Relaxed structures: Ti3VO8

A uniaxial stress strained Ti3VO8 along [010]. Positive strain is tensile. Indices refer to the conventional cell of the ordered crystal (Immm). On the tetragonal axes of the simpler crystal in which Ti and V aren't told apart, [010] is of the type <110>. The atoms and the rest of the lattice relaxed, so that the only stress is the imposed one.

Ti3VO8 (Immm), spin-polarized, relaxed in PBE (VASP):
{"group": "Immm", "cell": {"a": 5.889, "b": 6.532, "c": 6.562}, "sites": [["O", "4g", 0, 0.1983, 0], ["O", "4h", 0, 0.3037, 0.5], ["O", "8m", 0.2449, 0.5, 0.1943], ["Ti", "2c", 0, 0, 0.5], ["Ti", "4e", 0.2494, 0.5, 0.5], ["V", "2d", 0, 0.5, 0]]}

Ti3VO8 (Immm), -1% uniaxial strain along [010], spin-polarized, relaxed in PBE (VASP):
{"group": "Immm", "cell": {"a": 5.913, "b": 6.466, "c": 6.554}, "sites": [["O", "4g", 0, 0.1987, 0], ["O", "4h", 0, 0.3037, 0.5], ["O", "8m", 0.2452, 0.5, 0.1947], ["Ti", "2c", 0, 0, 0.5], ["Ti", "4e", 0.2494, 0.5, 0.5], ["V", "2d", 0, 0.5, 0]]}

Ti3VO8 (Immm), -0.5% uniaxial strain along [010], spin-polarized, relaxed in PBE (VASP):
{"group": "Immm", "cell": {"a": 5.901, "b": 6.499, "c": 6.558}, "sites": [["O", "4g", 0, 0.1985, 0], ["O", "4h", 0, 0.3037, 0.5], ["O", "8m", 0.2451, 0.5, 0.1945], ["Ti", "2c", 0, 0, 0.5], ["Ti", "4e", 0.2494, 0.5, 0.5], ["V", "2d", 0, 0.5, 0]]}

Ti3VO8 (Immm), +0.5% uniaxial strain along [010], spin-polarized, relaxed in PBE (VASP):
{"group": "Immm", "cell": {"a": 5.878, "b": 6.564, "c": 6.566}, "sites": [["O", "4g", 0, 0.198, 0], ["O", "4h", 0, 0.3038, 0.5], ["O", "8m", 0.2448, 0.5, 0.194], ["Ti", "2c", 0, 0, 0.5], ["Ti", "4e", 0.2495, 0.5, 0.5], ["V", "2d", 0, 0.5, 0]]}

Ti3VO8 (Immm), +1% uniaxial strain along [010], spin-polarized, relaxed in PBE (VASP):
{"group": "Immm", "cell": {"a": 5.868, "b": 6.57, "c": 6.597}, "sites": [["O", "4i", 0, 0, 0.1978], ["O", "4j", 0, 0.5, 0.3039], ["O", "8n", 0.2447, 0.1938, 0.5], ["Ti", "2d", 0, 0.5, 0], ["Ti", "4e", 0.2495, 0.5, 0.5], ["V", "2c", 0, 0, 0.5]]}

Ti3VO8 (Immm), +1% uniaxial strain along [010], other dimensions held, spin-polarized, relaxed in PBE (VASP):
{"group": "Immm", "cell": {"a": 5.889, "b": 6.562, "c": 6.597}, "sites": [["O", "4i", 0, 0, 0.1976], ["O", "4j", 0, 0.5, 0.304], ["O", "8n", 0.2448, 0.1937, 0.5], ["Ti", "2d", 0, 0.5, 0], ["Ti", "4e", 0.2495, 0.5, 0.5], ["V", "2c", 0, 0, 0.5]]}
